Relaxed structures: Zr5TiZn6

One point defect at a time was put into Zr5TiZn6: Zn vacancy (next to 1 Ti, 6 Zn and 7 Zr); Ti-on-Zn antisite (next to 1 Ti, 6 Zn and 7 Zr); Zr vacancy (site 3 of 3). The perfect cell has 36 atoms. Its lattice was held, and the atoms relaxed.

Zr5TiZn6 (Cmmm), relaxed in PBEsol:
{"group": "Cmmm", "cell": {"a": 4.607, "b": 13.823, "c": 6.546}, "sites": [["Ti", "2d", 0, 0, 0.5], ["Zn", "4l", 0, 0.5, 0.2571], ["Zn", "8n", 0, 0.1617, 0.2587], ["Zr", "2a", 0, 0, 0], ["Zr", "4i", 0, 0.3303, 0], ["Zr", "4j", 0, 0.3342, 0.5]]}

Zr5TiZn6 (Cmmm), relaxed in r2SCAN+rVV10:
{"group": "Cmmm", "cell": {"a": 4.636, "b": 13.909, "c": 6.571}, "sites": [["Ti", "2d", 0, 0, 0.5], ["Zn", "4l", 0, 0.5, 0.257], ["Zn", "8n", 0, 0.1619, 0.2589], ["Zr", "2a", 0, 0, 0], ["Zr", "4i", 0, 0.3305, 0], ["Zr", "4j", 0, 0.3346, 0.5]]}

A neutral Zn vacancy (next to 1 Ti, 6 Zn and 7 Zr) in Zr5TiZn6 (Cmmm), 36-atom cell, relaxed in r2SCAN (doubtful: the result may have an error that comes from the set-up or the analysis):
35
Lattice="-4.6501 0 6.6009 6.9752 -6.9749 0 6.9752 6.9749 0" pbc="T T T"
Zr 9.298 -4.614 0.018
Zr 6.978 -2.376 0.006
Zr 0.004 0.005 0.003
Zr 9.298 4.575 0.022
Zr 4.593 -4.614 0.055
Zr 9.301 0.088 0.097
Zn 6.933 -4.724 1.749
Zn 4.647 -2.247 1.707
Zn 9.304 -2.247 1.717
Zn 2.339 -0.016 1.695
Zn 6.947 -0.008 1.677
Zn 11.65 -0.004 1.725
Zn 4.689 2.254 1.708
Zn 6.969 4.711 1.687
Zr 7.104 2.296 3.198
Zr 4.522 -4.658 3.271
Zr 2.32 -2.352 3.259
Zr 6.969 -2.301 3.309
Ti 0.022 -0.02 3.314
Ti 4.651 0.005 3.303
Ti 9.29 0.049 3.266
Zr 2.329 2.301 3.302
Zr 4.66 4.65 3.31
Zn 2.285 -4.713 4.934
Zn 0.008 -2.317 4.896
Zn 4.632 -2.221 4.915
Zn -2.331 0.007 4.889
Zn 2.368 -0.035 4.908
Zn 6.95 0.044 4.912
Zn 4.726 2.246 4.868
Zn -0.043 2.262 4.863
Zn 2.331 4.738 4.884
Zr 0 -0.005 6.576
Zr 2.369 2.365 6.572
Zr -0.007 4.621 6.593

A neutral Zn vacancy (next to 1 Ti, 6 Zn and 7 Zr) in Zr5TiZn6 (Cmmm), 36-atom cell, relaxed in PBEsol (doubtful: the result may have an error that comes from the set-up or the analysis):
35
Lattice="-4.6072 0 6.5456 6.9108 -6.9117 0 6.9108 6.9117 0" pbc="T T T"
Zr 9.208 -4.569 0.02
Zr 6.913 -2.361 0.01
Zr 0.005 0.007 0.004
Zr 9.211 4.526 0.022
Zr 4.542 -4.573 0.072
Zr 9.218 0.099 0.107
Zn 6.864 -4.688 1.747
Zn 4.608 -2.215 1.692
Zn 9.219 -2.218 1.705
Zn 2.32 -0.018 1.682
Zn 6.871 -0.014 1.655
Zn 11.554 -0.009 1.724
Zn 4.65 2.229 1.683
Zn 6.898 4.676 1.666
Zr 2.298 -2.344 3.226
Ti 9.201 0.064 3.231
Zr 7.049 2.278 3.153
Zr 4.47 -4.607 3.251
Zr 6.903 -2.282 3.285
Ti 0.03 -0.03 3.296
Ti 4.609 0.006 3.272
Zr 2.311 2.285 3.277
Zr 4.619 4.596 3.283
Zn -2.316 0.004 4.841
Zn -0.047 2.239 4.819
Zn 4.7 2.219 4.815
Zn 2.311 4.709 4.839
Zn 2.249 -4.67 4.907
Zn 0.011 -2.314 4.857
Zn 4.583 -2.187 4.88
Zn 2.357 -0.043 4.868
Zn 6.886 0.055 4.87
Zr -0.005 -0.009 6.509
Zr 2.353 2.345 6.507
Zr -0.009 4.58 6.534

A neutral Zn vacancy (next to 1 Ti, 6 Zn and 7 Zr) in Zr5TiZn6 (Cmmm), 36-atom cell, relaxed in r2SCAN+rVV10 (doubtful: the result may have an error that comes from the set-up or the analysis):
35
Lattice="-4.6361 0 6.5705 6.9541 -6.9545 0 6.9541 6.9545 0" pbc="T T T"
Zr 9.272 -4.6 0.02
Zr 6.957 -2.37 0.005
Zr 0.006 0.005 0
Zr 9.27 4.56 0.021
Zr 4.574 -4.6 0.058
Zr 9.272 0.09 0.098
Zn 6.91 -4.711 1.739
Zn 4.637 -2.234 1.701
Zn 9.276 -2.237 1.71
Zn 2.332 -0.017 1.687
Zn 6.92 -0.012 1.669
Zn 11.621 -0.007 1.719
Zn 4.677 2.246 1.703
Zn 6.943 4.703 1.678
Zr 2.313 -2.348 3.242
Zr 7.087 2.29 3.18
Zr 4.511 -4.643 3.261
Zr 6.949 -2.294 3.295
Ti 0.024 -0.021 3.3
Ti 4.636 0.005 3.289
Ti 9.262 0.05 3.252
Zr 2.32 2.294 3.285
Zr 4.645 4.634 3.296
Zn 4.712 2.237 4.838
Zn -0.043 2.254 4.841
Zn 2.278 -4.698 4.919
Zn 0.009 -2.313 4.872
Zn 4.616 -2.213 4.892
Zn -2.323 0.007 4.864
Zn 2.361 -0.036 4.885
Zn 6.929 0.047 4.889
Zn 2.324 4.724 4.861
Zr -0.002 -0.006 6.544
Zr 2.36 2.358 6.538
Zr -0.009 4.608 6.563

A neutral Ti-on-Zn antisite (next to 1 Ti, 6 Zn and 7 Zr) in Zr5TiZn6 (Cmmm), 36-atom cell, relaxed in r2SCAN (doubtful: the result may have an error that comes from the set-up or the analysis):
36
Lattice="-4.6501 0 6.6009 6.9752 -6.9749 0 6.9752 6.9749 0" pbc="T T T"
Zr 6.96 -2.366 0.011
Zr 4.662 0 0.035
Zr 6.963 2.376 0.019
Zr 4.669 4.6 0.001
Zr 6.968 6.971 0.011
Zn 7.013 -4.723 1.714
Zn 4.594 -2.296 1.707
Zn 9.304 -2.274 1.712
Zn 2.321 0.019 1.717
Zn 7.048 0.045 1.708
Zn 11.546 0.032 1.666
Ti 9.296 2.202 1.67
Zn 4.627 2.257 1.716
Zn 7.03 4.677 1.719
Zr 4.663 -4.672 3.278
Zr 2.331 -2.291 3.336
Zr 6.958 -2.306 3.281
Ti -0.026 -0.003 3.276
Ti 4.659 -0.002 3.311
Ti 9.316 0.019 3.292
Zr 2.341 2.315 3.324
Zr 6.953 2.309 3.327
Zr 4.668 4.679 3.285
Zn 2.343 -4.726 4.838
Zn 4.664 -2.29 4.899
Zn -0.004 -2.221 4.897
Zn -2.312 0.01 4.91
Zn 2.277 0.015 4.899
Zn 6.996 -0.026 4.903
Zn 0 2.242 4.888
Zn 2.319 4.728 4.871
Zn 4.64 2.277 4.971
Zr 0.023 -4.606 6.591
Zr 4.646 -4.615 6.593
Zr 4.631 -0.03 6.559
Zr 4.644 4.648 6.583

A neutral Ti-on-Zn antisite (next to 1 Ti, 6 Zn and 7 Zr) in Zr5TiZn6 (Cmmm), 36-atom cell, relaxed in PBEsol (doubtful: the result may have an error that comes from the set-up or the analysis):
36
Lattice="-4.6072 0 6.5456 6.9108 -6.9117 0 6.9108 6.9117 0" pbc="T T T"
Zr 6.9 -2.346 0.008
Zr -0.004 -0.003 0.012
Zr 4.612 0.002 0.027
Zr 6.897 2.352 0.011
Zr 4.625 4.555 0.002
Zn 6.946 -4.683 1.698
Zn 4.562 -2.26 1.688
Zn 9.22 -2.247 1.696
Zn 2.3 0.016 1.706
Zn 6.962 0.034 1.695
Zn 11.451 0.023 1.658
Zn 4.589 2.231 1.704
Ti 9.214 2.201 1.657
Zn 6.956 4.645 1.702
Zr 4.613 -4.622 3.25
Zr 2.311 -2.281 3.302
Zr 6.895 -2.295 3.256
Ti -0.025 -0.002 3.253
Ti 4.613 -0.002 3.286
Ti 9.225 0.017 3.263
Zr 2.318 2.301 3.294
Zr 6.899 2.293 3.292
Zr 4.624 4.627 3.263
Zn 2.321 -4.687 4.809
Zn -0.003 2.22 4.844
Zn 2.296 4.691 4.833
Zn 4.621 -2.257 4.863
Zn 0 -2.204 4.857
Zn -2.297 0.009 4.865
Zn 2.262 0.01 4.855
Zn 6.927 -0.024 4.862
Zn 4.605 2.249 4.917
Zr 0.026 -4.565 6.536
Zr 4.606 -4.571 6.539
Zr 4.588 -0.02 6.515
Zr 4.6 4.596 6.53

A neutral Ti-on-Zn antisite (next to 1 Ti, 6 Zn and 7 Zr) in Zr5TiZn6 (Cmmm), 36-atom cell, relaxed in r2SCAN+rVV10 (doubtful: the result may have an error that comes from the set-up or the analysis):
36
Lattice="-4.6361 0 6.5705 6.9541 -6.9545 0 6.9541 6.9545 0" pbc="T T T"
Zr 6.937 -2.361 0.013
Zr -0.008 -0.001 0.011
Zr 4.649 0.001 0.036
Zr 6.943 2.369 0.019
Zr 4.657 4.586 0.001
Zn 6.988 -4.709 1.707
Zn 4.583 -2.283 1.701
Zn 9.276 -2.265 1.704
Zn 2.314 0.018 1.709
Zn 7.028 0.044 1.704
Zn 11.51 0.032 1.659
Zn 4.615 2.249 1.709
Ti 9.267 2.17 1.662
Zn 7.007 4.67 1.708
Zr 4.646 -4.654 3.263
Zr 2.321 -2.281 3.32
Zr 6.936 -2.301 3.268
Ti -0.028 -0.002 3.259
Ti 4.645 -0.001 3.294
Ti 9.288 0.01 3.284
Zr 2.333 2.308 3.305
Zr 6.934 2.307 3.312
Zr 4.655 4.664 3.267
Zn 2.337 -4.712 4.816
Zn 4.645 -2.284 4.874
Zn -0.003 -2.21 4.874
Zn -2.302 0.012 4.886
Zn 2.27 0.017 4.877
Zn 6.974 -0.023 4.879
Zn 0 2.233 4.865
Zn 4.624 2.269 4.946
Zn 2.316 4.709 4.852
Zr 4.618 -0.033 6.525
Zr 0.022 -4.59 6.56
Zr 4.632 -4.601 6.565
Zr 4.632 4.638 6.551

A neutral Zr vacancy (site 3 of 3) in Zr5TiZn6 (Cmmm), 36-atom cell, relaxed in r2SCAN:
35
Lattice="-4.6501 0 6.6009 6.9752 -6.9749 0 6.9752 6.9749 0" pbc="T T T"
Zr 4.65 -4.559 0
Zr 9.291 -4.616 0.016
Zr 4.65 -0.063 0
Zr 0.037 -0.001 0.026
Zr 4.65 4.617 0
Zr 6.928 -2.36 0.1
Zn 6.969 -4.705 1.731
Zn 6.98 0.01 1.71
Zn 11.601 0.022 1.653
Zn 4.658 2.244 1.689
Zn 9.301 2.435 1.745
Zn 9.286 -2.242 1.773
Zn 7.254 4.714 1.817
Zn 4.385 -2.248 1.877
Zn 2.34 -0.264 1.872
Zr 4.738 4.682 3.247
Zr 4.635 -4.667 3.304
Ti -0.031 0.017 3.282
Ti 4.681 0.017 3.319
Ti 9.3 0.079 3.3
Zr 2.325 2.251 3.3
Zr 6.99 2.308 3.297
Zr 6.888 -2.293 3.354
Zn 0.265 -2.248 4.724
Zn 2.31 -0.264 4.729
Zn 4.371 -2.261 4.784
Zn 2.34 4.733 4.828
Zn 2.325 -4.54 4.856
Zn -2.33 0.01 4.891
Zn 6.999 0.022 4.948
Zn -0.008 2.244 4.912
Zn 4.656 2.269 4.87
Zr 4.697 4.615 6.501
Zr 4.613 -0.001 6.575
Zr 2.334 2.359 6.584

A neutral Zr vacancy (site 3 of 3) in Zr5TiZn6 (Cmmm), 36-atom cell, relaxed in PBEsol:
35
Lattice="-4.6072 0 6.5456 6.9108 -6.9117 0 6.9108 6.9117 0" pbc="T T T"
Zr 9.197 -4.574 0.011
Zr 4.607 -4.52 0
Zr 4.607 -0.076 0
Zr 0.036 0.006 0.019
Zr 4.607 4.571 0
Zr 6.838 -2.336 0.149
Zn 11.495 0.017 1.633
Zn 6.915 -4.672 1.717
Zn 6.922 0.006 1.704
Zn 4.605 2.212 1.657
Zn 9.193 -2.214 1.768
Zn 9.214 2.492 1.77
Zn 7.257 4.664 1.816
Zn 4.282 -2.241 1.894
Zn 2.315 -0.284 1.863
Zr 4.71 4.63 3.2
Zr 4.621 -4.638 3.274
Zr 6.808 -2.282 3.346
Ti -0.039 0.012 3.26
Ti 4.646 0.012 3.286
Ti 9.214 0.097 3.273
Zr 2.304 2.234 3.273
Zr 6.897 2.274 3.272
Zn 0.325 -2.241 4.652
Zn 4.261 -2.247 4.73
Zn 2.293 -0.284 4.683
Zn 2.304 -4.419 4.776
Zn -2.314 0.006 4.842
Zn 4.603 2.24 4.828
Zn 2.325 4.697 4.777
Zn 6.934 0.017 4.912
Zn 0.002 2.212 4.888
Zr 4.68 4.576 6.397
Zr 4.571 0.006 6.526
Zr 2.321 2.338 6.535

A neutral Zr vacancy (site 3 of 3) in Zr5TiZn6 (Cmmm), 36-atom cell, relaxed in r2SCAN+rVV10:
35
Lattice="-4.6361 0 6.5705 6.9541 -6.9545 0 6.9541 6.9545 0" pbc="T T T"
Zr 9.265 -4.604 0.017
Zr 4.636 -4.545 0
Zr 4.636 -0.065 0
Zr 0.036 0.002 0.025
Zr 4.636 4.603 0
Zr 6.905 -2.353 0.101
Zn 11.567 0.022 1.647
Zn 6.948 -4.693 1.725
Zn 6.959 0.01 1.704
Zn 4.646 2.235 1.682
Zn 9.271 2.437 1.74
Zn 9.258 -2.234 1.764
Zn 7.237 4.699 1.807
Zn 4.365 -2.243 1.871
Zn 2.332 -0.265 1.863
Zr 4.725 4.667 3.232
Zr 4.621 -4.653 3.287
Zr 6.865 -2.287 3.339
Ti -0.029 0.014 3.269
Ti 4.665 0.014 3.301
Ti 9.272 0.08 3.285
Zr 2.318 2.245 3.285
Zr 6.969 2.301 3.284
Zn 0.271 -2.243 4.699
Zn 2.304 -0.265 4.708
Zn 2.319 -4.518 4.831
Zn 4.353 -2.256 4.764
Zn 4.642 2.261 4.845
Zn 2.332 4.72 4.807
Zn -2.323 0.01 4.867
Zn 6.977 0.022 4.924
Zn -0.009 2.235 4.888
Zr 4.6 0.002 6.546
Zr 4.685 4.601 6.469
Zr 2.325 2.35 6.553
